FeW3Co2Ni2 (Cmm2)

This crystal was modelled from W2CoNi (P2/m; itself made from CoFe by substitution) by replacing 25% of the W by Fe in an ordered pattern.

How was it computed?
VASP relaxed the cell in PBEsol, with PBE PAW potentials (Fe, Co, Ni, W_sv), a 450 eV cutoff, Gaussian smearing of 0.1 eV. A copy was also relaxed with the machine-learned potential MACE-MPA-0.

Computing times, on virtual CPUs of a shared server
Method | k-points | One run
PBEsol (VASP) | 9×9×7 | 4.7 min on 12 CPUs
MACE-MPA-0 | n/a | under 1 s on 1 CPU
One run is the wall time to compute the 8-atom cell from scratch, at fixed geometry with those k-points, plus any analysis of its bands, orbitals and charges, which differs between methods.

The density of states is a broadened average over interpolated bands, and can be 20% or more from the value at the Fermi level itself. The spins were started parallel, and another order may lie lower.

Where are the atoms?
The crystal is orthorhombic (Cmm2). Its primitive cell in fractional coordinates:
a, b, c = 4.484, 4.484, 5.165 Å; α, β, γ = 90°, 90°, 109.19°
Co 0 0 0.4957
Co 0.5 0.5 0.4957
Ni 0 0 0.0055
Ni 0.5 0.5 0.0055
Fe 0 0.5 0.2499
W 0.5 0 0.255
W 0.5 0 0.7502
W 0 0.5 0.7424

What does the calculation predict?
Property | PBEsol | MACE-MPA-0
Formation energy (eV/atom) | 0.030 | 0.049
Spin moment per atom (μB) | 0.26 | n/a
Volume per atom (Å³) | 12.26 | 12.65
Bulk modulus (GPa) | n/a | 249
Density of states within 0.4 eV of E_F (states/eV per atom) | 0.89 | n/a

It has no band gap in PBEsol, and the states at the Fermi level are mainly Co d, W d and Ni d. The force field EAM has no result, as it relaxes the crystal to another structure.

What is known of its stability?
At 0 K, MACE-MPA-0 finds no imaginary vibration in a supercell of 64 atoms. In PBEsol it is unstable against its elements.